Crystal record: Pb2Ga2O5 (Ima2)

Pb2Ga2O5 was built from Ca2Ga2O5 (Ima2) by replacing Ca by Pb.

How was it computed?
PBEsol: plane-wave DFT (our DFT code), gave the structure
HSE06: hybrid DFT (VASP), at the PBEsol geometry
MACE-MPA-0+D3(BJ): machine-learned potential, relaxed for itself

Computing times, on virtual CPUs of a shared AMD EPYC server
Method | k-points | One run
PBEsol (our DFT code) | 4×4×4 | 53 s on 1 CPU
TM (VASP) | 4×4×4 | not given
HSE06 (VASP) | 2×2×2 | not given
Hartree-Fock (VASP) | 2×2×2 | not given
MACE-MPA-0+D3(BJ) | n/a | under 1 s on 1 CPU
One run is the wall time to compute the 18-atom cell from scratch, at fixed geometry with those k-points, plus any analysis of its bands, orbitals and charges, which differs between methods.

Spin-orbit coupling is left out of the properties listed below, though the crystal holds Pb.

What does the calculation predict?
Method | Band gap (eV) | Formation energy (eV/atom) | Volume per atom (Å³) | Bulk modulus (GPa)
PBEsol | 0.88 | −1.466 | 13.57 | 120
HSE06 | 2.07 | n/a | n/a | n/a
MACE-MPA-0+D3(BJ) | n/a | −1.627 | 13.99 | 109

In PBEsol the gap is direct; the valence edge is mainly O p and Pb s; the conduction edge is mainly Ga s and Pb p. Hartree-Fock typically makes a semiconductor's gap 5.9 eV too wide. Hartree-Fock in the program VASP disagrees on the band gap, giving 8.37 eV. r2SCAN in our DFT code has no result, as its relaxation didn't settle in 14 steps. Hartree-Fock in our DFT code has no result, as it relaxes the crystal to another structure.

What is known of its stability?
At 0 K, PBEsol finds no imaginary vibration at the zone centre, though MACE-MPA-0+D3(BJ) finds a vibration that is very soft or unstable.

Where are the atoms?
Orthorhombic, Ima2 (No. 46), with a = 14.849 Å, b = 5.810 Å, c = 5.661 Å
O 4b (1/4, 0.166, 0.178), 8c (0.0072, 0.242, 0.250), 8c (0.1384, 0.561, 0.024)
Pb 8c (0.6114, 0.026, 0.002)
Ga 4a (0, 0, 0.506), 4b (1/4, 0.075, 0.490)